Relaxed structures: K2Li2PbO4

In K2Li2PbO4, a fraction x of the Li atoms was replaced by Na. Every composition used one cell of 9 atoms with 2 of these sites, and the atoms and the lattice relaxed.

K2Li2PbO4 (C2/m), relaxed in PBEsol (VASP):
{"group": "C2/m", "cell": {"a": 12.161, "b": 3.381, "c": 6.283, "beta": 110.4}, "sites": [["K", "4i", 0.1384, 0, 0.5578], ["Li", "4i", 0.1824, 0.5, 0.9898], ["O", "4i", 0.0193, 0.5, 0.777], ["O", "4i", 0.1921, 0, 0.1446], ["Pb", "2a", 0, 0, 0]]}

K2NaLiPbO4 (Cm), relaxed in PBEsol (VASP):
{"group": "Cm", "cell": {"a": 13.222, "b": 3.448, "c": 6.684, "beta": 115.84}, "sites": [["K", "2a", 0.1394, 0, 0.5381], ["K", "2a", 0.3616, 0.5, 0.4547], ["Li", "2a", 0.338, 0, 0.9709], ["Na", "2a", 0.1858, 0.5, 0.9895], ["O", "2a", 0.182, 0, 0.1898], ["O", "2a", 0.3115, 0.5, 0.8459], ["O", "2a", 0.4816, 0, 0.2168], ["O", "2a", 0.4988, 0, 0.7844], ["Pb", "2a", 0.0013, 0, 0.01]]}

K2Na2PbO4 (C2/m), relaxed in PBEsol (VASP):
{"group": "C2/m", "cell": {"a": 12.409, "b": 3.549, "c": 8.669, "beta": 127.04}, "sites": [["K", "4i", 0.1832, 0, 0.7961], ["Na", "4i", 0.1427, 0.5, 0.3827], ["O", "4i", 0.0652, 0.5, 0.898], ["O", "4i", 0.1969, 0, 0.2817], ["Pb", "2a", 0, 0, 0]]}

K2Na2PbO4 (C2/m), relaxed in r2SCAN (VASP):
{"group": "C2/m", "cell": {"a": 12.468, "b": 3.555, "c": 8.654, "beta": 127.33}, "sites": [["K", "4i", 0.1818, 0, 0.7948], ["Na", "4i", 0.1439, 0.5, 0.3836], ["O", "4i", 0.064, 0.5, 0.8967], ["O", "4i", 0.1964, 0, 0.2826], ["Pb", "2a", 0, 0, 0]]}
